Sr2NiCuAs2 (P-6m2)

This crystal was built from Sr2NiCuP2 (P-6m2) by replacing P by As.

How was it computed?
We optimised the atoms and lattice with plane-wave r2SCAN in our DFT code, keeping the symmetry. For comparison we relaxed it with the hybrid HSE06 (our DFT code).

Computing times, on virtual CPUs of a shared AMD EPYC server
Method | k-points | One run
r2SCAN (our DFT code) | 11×11×4 | 44 s on 1 CPU
r2SCAN+rVV10 (our DFT code) | 11×11×4 | 1.9 min on 1 CPU
HSE06 (our DFT code) | 9×9×3 | 65 s on 4 CPUs
HISS (our DFT code) | 9×9×3 | 63 s on 4 CPUs
PBEsol+DMFT (w2dynamics) | 12×12×4 | not given
One run is the wall time to compute the 6-atom cell from scratch, at fixed geometry with those k-points, plus any analysis of its bands, orbitals and charges, which differs between methods. DMFT's k-points and times are for primitive cells, which can have fewer atoms, and one run covers its bands and all the iterations of its loop.

The properties listed below are for a state with no moment on Ni. The plasma energy is the unscreened one, from the bands' slopes on the Fermi surface, which was sampled on a fine grid of its own, and not on the k-mesh. It is not the plasmon's energy, which is shifted by transitions between bands. Among metals that have been measured, Drude fits to optical data mostly come within 10% of such values for simple and noble metals. They are up to about 40% lower for transition metals and their compounds, and lower still for strongly correlated ones. The mean over directions is a root mean square, and can be far from the value in any one direction: here the values in the basal plane and along c differ by a factor of up to 9.8. In so anisotropic a metal, the value for the direction that conducts least is rough, and can be off twofold or more. The resistivity is only the part that phonons cause in a perfect, ordered crystal, by the Boltzmann equation with harmonic phonons and no thermal expansion. In tests, half of 74 compounds measured 1.1 to 2 times r2SCAN's value, or 1.2 to 2.1 times PBEsol's, in part from their defects. A quarter measured more, carbides often several times as much, and a few about a third less than was computed. The mean over directions is the inverse of the mean conductivity, and is near a polycrystal's value. HSE06 tends to make a metal's bands too wide and its moments too large, so a GGA is often nearer to measurement.

Where are the atoms?
Hexagonal, P-6m2 (No. 187), with a = 4.138 Å, c = 8.869 Å
As 1d (1/3, 2/3, 1/2), 1e (2/3, 1/3, 0)
Ni 1c (1/3, 2/3, 0)
Cu 1f (2/3, 1/3, 1/2)
Sr 2g (0, 0, 0.247)

What does the calculation predict?
Property | Method and value
Formation energy (eV/atom) | r2SCAN gives −0.913, HSE06 gives −0.889
Volume per atom (Å³) | r2SCAN gives 21.92, HSE06 gives 22.05
Resistivity from phonons at 300 K (mean over directions), in μΩ cm | r2SCAN gives 24.9
Drude plasma energy (mean over directions), in eV | r2SCAN gives 3.25

It has no band gap in r2SCAN. It has none in HSE06 or HISS either. GAM in the program VASP disagrees on the formation energy, giving −0.398 eV/atom. Dynamical mean-field theory (PBEsol+DMFT in w2dynamics; U = 8.5 eV and J = 0.93 eV on Ni d; a static U of 2 eV on As p) describes the paramagnet at 600 K. Such results depend on U and J, and some true Mott insulators stay metals. The paramagnet is a Fermi liquid. It has a mass enhancement of 1.5 and no large unscreened d moment.

What is known of its stability?
At 0 K, r2SCAN finds no imaginary vibration in a supercell of 192 atoms.